Relaxed structures: Mg2Cu3Ga

In Mg2Cu3Ga, one Ga atom in 6 was replaced by Li, Sn or Hg. All runs used one cell of 36 atoms, in which the atoms and the lattice relaxed.

Mg2Cu3Ga (P63/mmc), relaxed in r2SCAN:
{"group": "P6_3/mmc", "cell": {"a": 5.038, "c": 7.919}, "sites": [["Cu", "6h", 0.1711, 0.3422, 0.75], ["Ga", "2a", 0, 0, 0], ["Mg", "4f", "1/3", "2/3", 0.0621]]}

Li substituting for Ga in Mg2Cu3Ga (P63/mmc), 1 in 6, relaxed in r2SCAN:
{"group": "R-3", "cell": {"a": 8.733, "c": 23.682}, "sites": [["Cu", "18f", 0.0006, 0.1705, 0.0841], ["Cu", "18f", 0.0011, 0.1726, 0.7502], ["Cu", "18f", 0.0015, 0.8294, 0.5836], ["Ga", "3b", 0, 0, 0.5], ["Ga", "6c", 0, 0, 0.1671], ["Ga", "6c", 0, 0, 0.333], ["Li", "3a", 0, 0, 0], ["Mg", "18f", 0, 0.3341, 0.188], ["Mg", "18f", 0.0001, 0.6665, 0.6873]]}

Li substituting for Ga in Mg2Cu3Ga (P63/mmc), 1 in 6, relaxed in PBEsol:
{"group": "R-3", "cell": {"a": 8.703, "c": 23.609}, "sites": [["Cu", "18f", 0.0006, 0.8302, 0.084], ["Cu", "18f", 0.001, 0.8285, 0.7501], ["Cu", "18f", 0.0015, 0.1721, 0.5836], ["Ga", "3b", 0, 0, 0.5], ["Ga", "6c", 0, 0, 0.1671], ["Ga", "6c", 0, 0, 0.333], ["Li", "3a", 0, 0, 0], ["Mg", "18f", 0, 0.666, 0.188], ["Mg", "18f", 0.0001, 0.3326, 0.0207]]}

Sn substituting for Ga in Mg2Cu3Ga (P63/mmc), 1 in 6, relaxed in r2SCAN:
{"group": "R-3", "cell": {"a": 8.752, "c": 24.03}, "sites": [["Cu", "18f", 0.0003, 0.8256, 0.9127], ["Cu", "18f", 0.0012, 0.8304, 0.2507], ["Cu", "18f", 0.0015, 0.1711, 0.417], ["Ga", "3b", 0, 0, 0.5], ["Ga", "6c", 0, 0, 0.1682], ["Ga", "6c", 0, 0, 0.334], ["Mg", "18f", 0, 0.3344, 0.1874], ["Mg", "18f", 0.0003, 0.3384, 0.9788], ["Sn", "3a", 0, 0, 0]]}

Sn substituting for Ga in Mg2Cu3Ga (P63/mmc), 1 in 6, relaxed in PBEsol:
{"group": "R-3", "cell": {"a": 8.723, "c": 23.946}, "sites": [["Cu", "18f", 0.0003, 0.8257, 0.9127], ["Cu", "18f", 0.0012, 0.8304, 0.2508], ["Cu", "18f", 0.0015, 0.171, 0.417], ["Ga", "3b", 0, 0, 0.5], ["Ga", "6c", 0, 0, 0.1683], ["Ga", "6c", 0, 0, 0.334], ["Mg", "18f", 0, 0.6656, 0.8124], ["Mg", "18f", 0.0003, 0.3382, 0.9788], ["Sn", "3a", 0, 0, 0]]}

Hg substituting for Ga in Mg2Cu3Ga (P63/mmc), 1 in 6, relaxed in r2SCAN:
{"group": "R-3", "cell": {"a": 8.757, "c": 23.936}, "sites": [["Cu", "18f", 0.0003, 0.825, 0.088], ["Cu", "18f", 0.0013, 0.8303, 0.4167], ["Cu", "18f", 0.0015, 0.1715, 0.2506], ["Ga", "3b", 0, 0, 0.5], ["Ga", "6c", 0, 0, 0.1683], ["Ga", "6c", 0, 0, 0.3336], ["Hg", "3a", 0, 0, 0], ["Mg", "18f", 0, 0.6654, 0.1877], ["Mg", "18f", 0.0001, 0.665, 0.9792]]}

Hg substituting for Ga in Mg2Cu3Ga (P63/mmc), 1 in 6, relaxed in PBEsol:
{"group": "R-3", "cell": {"a": 8.728, "c": 23.858}, "sites": [["Cu", "18f", 0.0003, 0.8253, 0.088], ["Cu", "18f", 0.0013, 0.8304, 0.4167], ["Cu", "18f", 0.0015, 0.1715, 0.2507], ["Ga", "3b", 0, 0, 0.5], ["Ga", "6c", 0, 0, 0.1683], ["Ga", "6c", 0, 0, 0.3336], ["Hg", "3a", 0, 0, 0], ["Mg", "18f", 0, 0.3346, 0.8122], ["Mg", "18f", 0.0001, 0.6655, 0.9791]]}
